Computed properties of Rb2CaCl2I2 (I4/mmm)

The starting structure is a calculated one from the Alexandria database (agm004543229).

We optimised the atoms and lattice with plane-wave HSE06 in our DFT code, keeping the symmetry. We then ran r2SCAN+SOC (our DFT code) on the result. For comparison we relaxed it with r2SCAN (our DFT code) and the machine-learned potential PET-MAD-S 1.6.

Computing times, on virtual CPUs of a shared Intel Xeon server
Method | k-points | One run
HSE06 (our DFT code) | 5×5×5 | 88 s on 4 CPUs
HSE06 (VASP) | 3×3×3 | not given
r2SCAN (our DFT code) | 5×5×5 | 81 s on 1 CPU
r2SCAN+SOC (our DFT code) | 5×5×5 | 75 s on 2 CPUs
OFR2 (VASP) | 5×5×5 | not given
HSEsol (our DFT code) | 3×3×3 | 85 s on 1 CPU
PET-MAD-S 1.6 | n/a | under 1 s on 1 CPU
One run is the wall time to compute the 7-atom cell from scratch, at fixed geometry with those k-points, plus any analysis of its bands, orbitals and charges, which differs between methods. Semilocal runs correct the energies, forces and stresses of HSE06 (VASP) and HSEsol (our DFT code) for a coarse k-mesh, and a single run's time leaves them out.

The formation energy's elemental references include the I2 molecule.

{"space_group": "I4/mmm (No. 139)", "abc_angstrom": [5.406, 5.406, 18.812], "angles": [90, 90, 90], "sites": [["Cl", "4c", 0, 0.5, 0], ["Ca", "2a", 0, 0, 0], ["Rb", "4e", 0, 0, 0.3661], ["I", "4e", 0, 0, 0.1666]]}

Ca has 4 Cl at 2.70 and 2 I at 3.13 Å.

Property | HSE06 | r2SCAN | r2SCAN+SOC | PET-MAD-S 1.6
Band gap (eV) | 5.15 | 4.83 | 4.49 | n/a
Formation energy (eV/atom) | −2.085 | −2.247 | n/a | −2.258
Volume per atom (Å³) | 39.28 | 38.41 | n/a | 38.44
Bulk modulus (GPa) | n/a | n/a | n/a | 16
Harmonic-mean electron mass (m_e) | n/a | 0.352 | 0.356 | n/a
Harmonic-mean hole mass (m_e) | n/a | 1.36 | 1.28 | n/a

In HSE06 the gap is direct; the valence edge is mainly I p; the conduction edge is mainly I s and Rb s.

At 0 K, PBEsol in our DFT code finds no imaginary vibration at the zone centre, though PET-MAD-S 1.6 finds it unstable, with imaginary vibration in a supercell of 28 atoms (down to 32i cm⁻¹).